Relaxed structures: VCr3B3C

Films of VCr3B3C with (010) faces were cut to different thicknesses. Each has the bulk's composition, and bare surfaces. Indices refer to the conventional cell of the ordered crystal (Amm2). The in-plane lattice was held at the bulk's, and all atoms relaxed.

The (010) surface of VCr3B3C (Amm2), 4.4 Å film, relaxed in PBEsol (GPAW) (doubtful):
24
Lattice="5.7647 0 0 0 7.732 0 0 0 15.9269" pbc="T T F"
B 1.497 0.386 6.465
B 4.268 0.386 6.465
B 0 7.222 6.479
C 2.882 7.293 6.543
Cr 0 4.988 6.615
V 2.882 5.165 6.553
Cr 1.496 2.704 6.656
Cr 4.269 2.704 6.656
Cr 0 1.12 7.963
V 2.882 1.187 7.963
B 0 3.34 7.963
C 2.882 3.462 7.963
B 1.453 4.394 7.963
B 4.312 4.394 7.963
Cr 1.392 6.596 7.963
Cr 4.372 6.596 7.963
Cr 1.496 2.704 9.27
Cr 4.269 2.704 9.27
Cr 0 4.988 9.311
V 2.882 5.165 9.374
B 0 7.222 9.448
C 2.882 7.293 9.384
B 1.497 0.386 9.462
B 4.268 0.386 9.462

The (010) surface of VCr3B3C (Amm2), 5.9 Å film, relaxed in PBEsol (GPAW) (doubtful):
32
Lattice="5.7647 0 0 0 7.732 0 0 0 17.3903" pbc="T T F"
B 1.487 0.355 6.458
B 4.278 0.355 6.458
V 2.882 5.173 6.507
B 0 7.18 6.528
Cr 1.482 2.67 6.642
Cr 4.282 2.67 6.642
Cr 0 5.01 6.601
C 2.882 7.29 6.582
C 2.882 3.46 7.841
Cr 0 1.107 7.938
B 0 3.357 7.907
B 1.447 4.401 7.906
B 4.318 4.401 7.906
V 2.882 1.166 7.951
Cr 1.466 6.63 8.042
Cr 4.299 6.63 8.042
Cr 1.466 2.764 9.349
Cr 4.299 2.764 9.349
V 2.882 5.032 9.439
B 1.447 0.535 9.484
B 4.318 0.535 9.484
Cr 0 4.973 9.453
B 0 7.223 9.483
C 2.882 7.326 9.549
Cr 1.482 6.536 10.748
Cr 4.282 6.536 10.748
Cr 0 1.144 10.789
C 2.882 3.424 10.809
V 2.882 1.307 10.883
B 0 3.314 10.863
B 1.487 4.221 10.932
B 4.278 4.221 10.932

The (010) surface of VCr3B3C (Amm2), 7.3 Å film, relaxed in PBEsol (GPAW) (doubtful):
40
Lattice="5.7647 0 0 0 7.732 0 0 0 18.8537" pbc="T T F"
B 1.486 0.341 6.445
B 4.278 0.341 6.445
V 2.882 5.162 6.523
B 0 7.166 6.511
C 2.882 7.322 6.519
Cr 0 5.002 6.616
Cr 1.462 2.687 6.65
Cr 4.302 2.687 6.65
Cr 0 1.113 7.869
V 2.882 1.176 7.932
C 2.882 3.431 7.873
B 1.447 4.381 7.916
B 4.317 4.381 7.916
B 0 3.339 7.958
Cr 1.466 6.61 8.031
Cr 4.298 6.61 8.031
B 1.438 0.527 9.427
B 4.327 0.527 9.427
Cr 1.475 2.764 9.427
Cr 4.29 2.764 9.427
Cr 0 4.998 9.427
V 2.882 5.005 9.427
B 0 7.249 9.427
C 2.882 7.311 9.427
Cr 1.466 6.61 10.822
Cr 4.298 6.61 10.822
V 2.882 1.176 10.921
B 0 3.339 10.895
B 1.447 4.381 10.938
B 4.317 4.381 10.938
Cr 0 1.113 10.984
C 2.882 3.431 10.981
Cr 1.462 2.687 12.204
Cr 4.302 2.687 12.204
Cr 0 5.002 12.238
V 2.882 5.162 12.331
B 0 7.166 12.342
C 2.882 7.322 12.335
B 1.486 0.341 12.408
B 4.278 0.341 12.408
